Relaxed structures: Zr2Sn2S7Se

One point defect at a time was put into Zr2Sn2S7Se: Sn-on-S antisite (site 2 of 5); S vacancy (site 3 of 5). The perfect cell has 24 atoms. Its lattice was held, and the atoms relaxed.

Zr2Sn2S7Se (Cm), relaxed in r2SCAN+D3(BJ)-ATM:
{"group": "Cm", "cell": {"a": 12.822, "b": 7.378, "c": 7.344, "beta": 124.34}, "sites": [["S", "2a", 0.1189, 0.5, 0.8634], ["S", "2a", 0.1257, 0, 0.3866], ["S", "2a", 0.1294, 0.5, 0.39], ["S", "4b", 0.3718, 0.2418, 0.8679], ["S", "4b", 0.3769, 0.242, 0.3713], ["Se", "2a", 0.1228, 0, 0.8866], ["Sn", "4b", 0.124, 0.25, 0.6295], ["Zr", "2a", 0.3694, 0, 0.6089], ["Zr", "2a", 0.3882, 0, 0.1269]]}

A neutral Sn-on-S antisite (site 2 of 5) in Zr2Sn2S7Se (Cm), 24-atom cell, relaxed in r2SCAN:
24
Lattice="0 -7.4259 0 -2.2241 3.713 -6.1284 10.6966 3.713 -5.9774" pbc="T T T"
S 8.483 3.713 -9.951
S 5.325 1.944 -9.884
S 5.325 5.482 -9.884
S 8.461 0 -9.732
Zr 3.835 3.713 -8.746
Sn 7.544 -1.899 -8.237
Sn 7.544 1.899 -8.237
S 3.161 -1.968 -7.041
S -0.138 0 -6.988
S 3.161 1.968 -7.041
S 9.735 -1.794 -6.813
S 9.735 1.794 -6.813
Se -0.187 3.713 -6.79
Se 6.39 0 -6.603
Zr 2.136 -3.713 -5.44
Zr 8.772 0 -5.346
Sn 6.462 -3.713 -5.17
S 4.205 -3.713 -3.871
S 1.112 -1.939 -3.898
S 4.09 0 -3.923
S 1.112 1.939 -3.898
Zr -0.076 -3.713 -2.451
Sn 3.09 -5.566 -2.243
Sn 3.09 -1.86 -2.243

A neutral Sn-on-S antisite (site 2 of 5) in Zr2Sn2S7Se (Cm), 24-atom cell, relaxed in PBE:
24
Lattice="0 -7.5212 0 -2.2672 3.7606 -6.1717 10.7205 3.7606 -5.953" pbc="T T T"
S 5.317 1.991 -9.889
S 8.455 3.761 -9.93
S 5.317 5.531 -9.889
S 8.472 0 -9.743
Zr 3.773 3.761 -8.811
Sn 7.545 -1.894 -8.224
Sn 7.545 1.894 -8.224
S 3.14 -2.014 -7.087
S 3.14 2.014 -7.087
S -0.22 0 -7.029
S 9.761 -1.798 -6.797
S 9.761 1.798 -6.797
Se -0.227 3.761 -6.791
Se 6.391 0 -6.538
Zr 2.135 -3.761 -5.479
Zr 8.811 0 -5.319
Sn 6.511 -3.761 -5.136
S 4.201 -3.761 -3.913
S 1.094 -1.985 -3.929
S 4.074 0 -3.948
S 1.094 1.985 -3.929
Zr -0.081 -3.761 -2.484
Sn 3.076 -5.64 -2.238
Sn 3.076 -1.881 -2.238

A neutral Sn-on-S antisite (site 2 of 5) in Zr2Sn2S7Se (Cm), 24-atom cell, relaxed in r2SCAN+D3(BJ)-ATM:
24
Lattice="0 -7.3778 0 -2.2022 3.6889 -6.0883 10.6188 3.6889 -5.9483" pbc="T T T"
S 8.451 3.689 -9.907
S 5.287 1.917 -9.844
S 5.287 5.46 -9.844
S 8.394 0 -9.696
Zr 3.835 3.689 -8.677
Sn 7.482 -1.897 -8.202
Sn 7.482 1.898 -8.202
S 3.164 -1.94 -6.977
S 3.164 1.94 -6.977
S -0.132 0 -6.917
S 9.664 -1.801 -6.779
S 9.664 1.801 -6.779
Se -0.198 3.689 -6.733
Se 6.322 0 -6.581
Zr 2.129 -3.689 -5.399
Zr 8.707 0 -5.326
Sn 6.394 -3.689 -5.191
S 1.098 -1.909 -3.875
S 4.071 0 -3.899
S 1.098 1.909 -3.875
S 4.185 -3.689 -3.829
Zr -0.073 -3.689 -2.44
Sn 3.071 -5.532 -2.219
Sn 3.071 -1.845 -2.219

A neutral S vacancy (site 3 of 5) in Zr2Sn2S7Se (Cm), 24-atom cell, relaxed in r2SCAN:
23
Lattice="0 -7.4259 0 -2.2241 3.713 -6.1284 10.6966 3.713 -5.9774" pbc="T T T"
S 5.154 2.046 -10.005
S 8.66 -0.48 -9.755
S 5.331 5.53 -9.833
Sn 7.744 1.988 -8.654
Zr 4.222 3.613 -8.332
Sn 7.264 -1.668 -8.163
Se 6.17 0.372 -7.002
S 6.423 3.81 -6.977
S -0.046 -0.042 -6.872
S 3.143 -1.949 -6.817
S 3.112 1.934 -6.817
S 9.681 1.684 -6.737
Se -0.135 3.672 -6.733
S 9.441 -1.772 -6.597
Zr 8.192 0.128 -5.429
Zr 2.209 -3.739 -5.215
S 0.959 -2.026 -3.742
S 1.193 1.858 -3.692
S 4.237 -3.633 -3.633
S 4.242 0.034 -3.621
Sn 3.257 -5.573 -2.15
Zr 0.004 -3.892 -2.151
Sn 3.089 -1.837 -2.244

A neutral S vacancy (site 3 of 5) in Zr2Sn2S7Se (Cm), 24-atom cell, relaxed in PBE:
23
Lattice="0 -7.5212 0 -2.2672 3.7606 -6.1717 10.7205 3.7606 -5.953" pbc="T T T"
S 5.119 2.102 -10.048
S 5.313 5.588 -9.855
S 8.72 -0.554 -9.773
Sn 7.693 1.949 -8.71
Zr 4.21 3.662 -8.335
Sn 7.277 -1.704 -8.176
Se 6.119 0.339 -7.017
S 6.452 3.829 -7.018
S -0.111 -0.005 -6.909
S 3.13 -1.99 -6.823
S 9.669 1.696 -6.752
S 3.237 1.994 -6.771
Se -0.132 3.71 -6.712
S 9.459 -1.757 -6.537
Zr 8.157 0.157 -5.44
Zr 2.254 -3.857 -5.24
S 0.878 -2.081 -3.816
S 1.21 1.895 -3.67
S 4.232 -3.591 -3.601
S 4.272 0.054 -3.586
Sn 2.925 -1.813 -2.344
Sn 3.282 -5.612 -2.112
Zr -0.019 -3.953 -2.124

A neutral S vacancy (site 3 of 5) in Zr2Sn2S7Se (Cm), 24-atom cell, relaxed in r2SCAN+D3(BJ)-ATM:
23
Lattice="0 -7.3778 0 -2.2022 3.6889 -6.0883 10.6188 3.6889 -5.9483" pbc="T T T"
S 5.122 2.007 -9.947
S 5.274 5.504 -9.779
S 8.59 -0.465 -9.716
Sn 7.709 1.991 -8.616
Zr 4.198 3.58 -8.278
Sn 7.207 -1.656 -8.12
Se 6.124 0.381 -6.958
S 6.381 3.782 -6.916
S 3.142 -1.927 -6.767
S -0.034 -0.037 -6.814
S 3.089 1.9 -6.772
S 9.628 1.684 -6.689
Se -0.149 3.658 -6.693
S 9.385 -1.783 -6.563
Zr 8.143 0.119 -5.393
Zr 2.184 -3.716 -5.185
S 0.938 -1.998 -3.729
S 1.175 1.831 -3.678
S 4.224 -3.611 -3.623
S 4.212 0.034 -3.622
Sn 3.067 -1.82 -2.236
Sn 3.243 -5.531 -2.141
Zr 0.007 -3.87 -2.136
